Relaxed structures: LuInV2O8

In LuInV2O8, every In atom was replaced by Sc, Y or La. Each began in the structure of LuInV2O8, and the atoms and the lattice relaxed within its symmetry.

LuInV2O8 (I-4m2), relaxed in HSE06 (our DFT code):
{"group": "I-4m2", "cell": {"a": 6.929, "c": 6.24}, "sites": [["In", "2c", 0, 0.5, 0.25], ["Lu", "2a", 0, 0, 0], ["O", "8i", 0, 0.1898, 0.3274], ["O", "8i", 0, 0.3115, 0.9221], ["V", "2b", 0, 0, 0.5], ["V", "2d", 0, 0.5, 0.75]]}

LuInV2O8 (I-4m2), relaxed in LDA+U (GPAW):
{"group": "I-4m2", "cell": {"a": 6.847, "c": 6.164}, "sites": [["In", "2c", 0, 0.5, 0.25], ["Lu", "2a", 0, 0, 0], ["O", "8i", 0, 0.1911, 0.3236], ["O", "8i", 0, 0.3092, 0.924], ["V", "2b", 0, 0, 0.5], ["V", "2d", 0, 0.5, 0.75]]}

LuInV2O8 (I-4m2), relaxed in r2SCAN+D3(BJ)-ATM (our DFT code):
{"group": "I-4m2", "cell": {"a": 6.912, "c": 6.238}, "sites": [["In", "2c", 0, 0.5, 0.25], ["Lu", "2a", 0, 0, 0], ["O", "8i", 0, 0.1908, 0.3254], ["O", "8i", 0, 0.3099, 0.9232], ["V", "2b", 0, 0, 0.5], ["V", "2d", 0, 0.5, 0.75]]}

LuInV2O8 (I-4m2), relaxed in MS0 (VASP):
{"group": "I-4m2", "cell": {"a": 6.956, "c": 6.273}, "sites": [["In", "2c", 0, 0.5, 0.25], ["Lu", "2a", 0, 0, 0], ["O", "8i", 0, 0.1905, 0.3242], ["O", "8i", 0, 0.3096, 0.9237], ["V", "2b", 0, 0, 0.5], ["V", "2d", 0, 0.5, 0.75]]}

LuInV2O8 (I-4m2), relaxed in HISS (our DFT code):
{"group": "I-4m2", "cell": {"a": 6.885, "c": 6.222}, "sites": [["In", "2c", 0, 0.5, 0.25], ["Lu", "2a", 0, 0, 0], ["O", "8i", 0, 0.1901, 0.3282], ["O", "8i", 0, 0.312, 0.9221], ["V", "2b", 0, 0, 0.5], ["V", "2d", 0, 0.5, 0.75]]}

LuInV2O8 (I-4m2), relaxed in PBEsol+U (SIESTA):
{"group": "I-4m2", "cell": {"a": 6.956, "c": 6.263}, "sites": [["In", "2c", 0, 0.5, 0.25], ["Lu", "2a", 0, 0, 0], ["O", "8i", 0, 0.1895, 0.322], ["O", "8i", 0, 0.309, 0.9243], ["V", "2b", 0, 0, 0.5], ["V", "2d", 0, 0.5, 0.75]]}

LuScV2O8 (I-4m2), relaxed in r2SCAN+D3(BJ)-ATM (our DFT code):
{"group": "I-4m2", "cell": {"a": 6.893, "c": 6.147}, "sites": [["Lu", "2a", 0, 0, 0], ["O", "8i", 0, 0.1928, 0.3258], ["O", "8i", 0, 0.3135, 0.9305], ["Sc", "2c", 0, 0.5, 0.25], ["V", "2b", 0, 0, 0.5], ["V", "2d", 0, 0.5, 0.75]]}

LuScV2O8 (I-4m2), relaxed in MS0 (VASP):
{"group": "I-4m2", "cell": {"a": 6.941, "c": 6.18}, "sites": [["Lu", "2a", 0, 0, 0], ["O", "8i", 0, 0.1923, 0.3246], ["O", "8i", 0, 0.3134, 0.9312], ["Sc", "2c", 0, 0.5, 0.25], ["V", "2b", 0, 0, 0.5], ["V", "2d", 0, 0.5, 0.75]]}

YLuV2O8 (I-4m2), relaxed in HSE06 (our DFT code):
{"group": "I-4m2", "cell": {"a": 7.08, "c": 6.236}, "sites": [["Lu", "2a", 0, 0, 0], ["O", "8i", 0, 0.1831, 0.3252], ["O", "8i", 0, 0.3148, 0.9224], ["V", "2b", 0, 0, 0.5], ["V", "2d", 0, 0.5, 0.75], ["Y", "2c", 0, 0.5, 0.25]]}

YLuV2O8 (I-4m2), relaxed in r2SCAN (our DFT code):
{"group": "I-4m2", "cell": {"a": 7.072, "c": 6.25}, "sites": [["Lu", "2a", 0, 0, 0], ["O", "8i", 0, 0.1839, 0.3238], ["O", "8i", 0, 0.313, 0.9228], ["V", "2b", 0, 0, 0.5], ["V", "2d", 0, 0.5, 0.75], ["Y", "2c", 0, 0.5, 0.25]]}

YLuV2O8 (I-4m2), relaxed in r2SCAN+D3(BJ)-ATM (our DFT code):
{"group": "I-4m2", "cell": {"a": 7.057, "c": 6.241}, "sites": [["Lu", "2a", 0, 0, 0], ["O", "8i", 0, 0.1842, 0.3236], ["O", "8i", 0, 0.3127, 0.9229], ["V", "2b", 0, 0, 0.5], ["V", "2d", 0, 0.5, 0.75], ["Y", "2c", 0, 0.5, 0.25]]}

YLuV2O8 (I-4m2), relaxed in MS0 (VASP):
{"group": "I-4m2", "cell": {"a": 7.09, "c": 6.278}, "sites": [["Lu", "2a", 0, 0, 0], ["O", "8i", 0, 0.1843, 0.3226], ["O", "8i", 0, 0.3124, 0.9236], ["V", "2b", 0, 0, 0.5], ["V", "2d", 0, 0.5, 0.75], ["Y", "2c", 0, 0.5, 0.25]]}

YLuV2O8 (I-4m2), relaxed in HISS (our DFT code):
{"group": "I-4m2", "cell": {"a": 7.047, "c": 6.224}, "sites": [["Lu", "2a", 0, 0, 0], ["O", "8i", 0, 0.1827, 0.3257], ["O", "8i", 0, 0.3151, 0.9217], ["V", "2b", 0, 0, 0.5], ["V", "2d", 0, 0.5, 0.75], ["Y", "2c", 0, 0.5, 0.25]]}

LaLuV2O8 (I-4m2), relaxed in HSE06 (our DFT code):
{"group": "I-4m2", "cell": {"a": 7.258, "c": 6.36}, "sites": [["La", "2c", 0, 0.5, 0.25], ["Lu", "2a", 0, 0, 0], ["O", "8i", 0, 0.1749, 0.3235], ["O", "8i", 0, 0.3146, 0.9138], ["V", "2b", 0, 0, 0.5], ["V", "2d", 0, 0.5, 0.75]]}

LaLuV2O8 (I-4m2), relaxed in LDA+U (GPAW):
{"group": "I-4m2", "cell": {"a": 7.147, "c": 6.291}, "sites": [["La", "2c", 0, 0.5, 0.25], ["Lu", "2a", 0, 0, 0], ["O", "8i", 0, 0.1762, 0.32], ["O", "8i", 0, 0.3112, 0.9151], ["V", "2b", 0, 0, 0.5], ["V", "2d", 0, 0.5, 0.75]]}

LaLuV2O8 (I-4m2), relaxed in r2SCAN+D3(BJ)-ATM (our DFT code):
{"group": "I-4m2", "cell": {"a": 7.23, "c": 6.368}, "sites": [["La", "2c", 0, 0.5, 0.25], ["Lu", "2a", 0, 0, 0], ["O", "8i", 0, 0.1758, 0.3218], ["O", "8i", 0, 0.3119, 0.9137], ["V", "2b", 0, 0, 0.5], ["V", "2d", 0, 0.5, 0.75]]}

LaLuV2O8 (I-4m2), relaxed in MS0 (VASP):
{"group": "I-4m2", "cell": {"a": 7.252, "c": 6.389}, "sites": [["La", "2c", 0, 0.5, 0.25], ["Lu", "2a", 0, 0, 0], ["O", "8i", 0, 0.1765, 0.3206], ["O", "8i", 0, 0.3114, 0.9149], ["V", "2b", 0, 0, 0.5], ["V", "2d", 0, 0.5, 0.75]]}

LaLuV2O8 (I-4m2), relaxed in HISS (our DFT code):
{"group": "I-4m2", "cell": {"a": 7.228, "c": 6.35}, "sites": [["La", "2c", 0, 0.5, 0.25], ["Lu", "2a", 0, 0, 0], ["O", "8i", 0, 0.1744, 0.3241], ["O", "8i", 0, 0.3148, 0.9129], ["V", "2b", 0, 0, 0.5], ["V", "2d", 0, 0.5, 0.75]]}

LaLuV2O8 (I-4m2), relaxed in PBEsol+U (SIESTA):
{"group": "I-4m2", "cell": {"a": 7.241, "c": 6.373}, "sites": [["La", "2c", 0, 0.5, 0.25], ["Lu", "2a", 0, 0, 0], ["O", "8i", 0, 0.1763, 0.3189], ["O", "8i", 0, 0.3115, 0.9167], ["V", "2b", 0, 0, 0.5], ["V", "2d", 0, 0.5, 0.75]]}

LaLuV2O8 (I-4m2), held on the lattice of LuInV2O8, relaxed in HSE06 (our DFT code):
{"group": "I-4m2", "cell": {"a": 6.929, "c": 6.24}, "sites": [["La", "2c", 0, 0.5, 0.25], ["Lu", "2a", 0, 0, 0], ["O", "8i", 0, 0.1786, 0.3213], ["O", "8i", 0, 0.3084, 0.914], ["V", "2b", 0, 0, 0.5], ["V", "2d", 0, 0.5, 0.75]]}

LaLuV2O8 (I-4m2), held on the lattice of LuInV2O8, relaxed in PBEsol (our DFT code):
{"group": "I-4m2", "cell": {"a": 6.924, "c": 6.216}, "sites": [["La", "2c", 0, 0.5, 0.25], ["Lu", "2a", 0, 0, 0], ["O", "8i", 0, 0.1794, 0.3184], ["O", "8i", 0, 0.3065, 0.9153], ["V", "2b", 0, 0, 0.5], ["V", "2d", 0, 0.5, 0.75]]}

LaLuV2O8 (I-4m2), held on the lattice of LuInV2O8, relaxed in r2SCAN (our DFT code):
{"group": "I-4m2", "cell": {"a": 6.925, "c": 6.248}, "sites": [["La", "2c", 0, 0.5, 0.25], ["Lu", "2a", 0, 0, 0], ["O", "8i", 0, 0.1789, 0.3195], ["O", "8i", 0, 0.3065, 0.914], ["V", "2b", 0, 0, 0.5], ["V", "2d", 0, 0.5, 0.75]]}

LaLuV2O8 (I-4m2), held on the lattice of LuInV2O8, relaxed in r2SCAN+D3(BJ)-ATM (our DFT code):
{"group": "I-4m2", "cell": {"a": 6.912, "c": 6.238}, "sites": [["La", "2c", 0, 0.5, 0.25], ["Lu", "2a", 0, 0, 0], ["O", "8i", 0, 0.179, 0.3193], ["O", "8i", 0, 0.3062, 0.9141], ["V", "2b", 0, 0, 0.5], ["V", "2d", 0, 0.5, 0.75]]}

LaLuV2O8 (I-4m2), held on the lattice of LuInV2O8, relaxed in MS0 (VASP):
{"group": "I-4m2", "cell": {"a": 6.956, "c": 6.273}, "sites": [["La", "2c", 0, 0.5, 0.25], ["Lu", "2a", 0, 0, 0], ["O", "8i", 0, 0.1799, 0.3189], ["O", "8i", 0, 0.3064, 0.9153], ["V", "2b", 0, 0, 0.5], ["V", "2d", 0, 0.5, 0.75]]}

LaLuV2O8 (I-4m2), held on the lattice of LuInV2O8, relaxed in HISS (our DFT code):
{"group": "I-4m2", "cell": {"a": 6.885, "c": 6.222}, "sites": [["La", "2c", 0, 0.5, 0.25], ["Lu", "2a", 0, 0, 0], ["O", "8i", 0, 0.1781, 0.3216], ["O", "8i", 0, 0.3084, 0.9134], ["V", "2b", 0, 0, 0.5], ["V", "2d", 0, 0.5, 0.75]]}
